Relaxed structures: ScSb

Films of ScSb were cut with (001) or (110) faces. Each has the bulk's composition, and bare surfaces. The in-plane lattice was held at the bulk's, and all atoms relaxed.

ScSb (Fm-3m), relaxed in LDA (Quantum ESPRESSO):
{"group": "Fm-3m", "cell": {"a": 5.741}, "sites": [["Sb", "4b", 0, 0, 0.5], ["Sc", "4a", 0, 0, 0]]}

The (001) surface of ScSb (Fm-3m), 11.5 Å film, relaxed in LDA (Quantum ESPRESSO):
8
Lattice="4.0593 0 0 0 4.0593 0 0 0 21.6295" pbc="T T F"
Sb 0 0 6.369
Sc 2.03 2.03 6.645
Sc 0 0 9.312
Sb 2.03 2.03 9.442
Sb 0 0 12.188
Sc 2.03 2.03 12.317
Sc 0 0 14.985
Sb 2.03 2.03 15.26

The (110) surface of ScSb (Fm-3m), 10.2 Å film, relaxed in LDA (Quantum ESPRESSO):
10
Lattice="5.7407 0 0 0 4.0593 0 0 0 21.136" pbc="T T F"
Sb 0 2.03 6.297
Sc 2.87 2.03 6.697
Sc 0 0 8.475
Sb 2.87 0 8.57
Sb 0 2.03 10.568
Sc 2.87 2.03 10.568
Sb 2.87 0 12.566
Sc 0 0 12.661
Sc 2.87 2.03 14.439
Sb 0 2.03 14.839
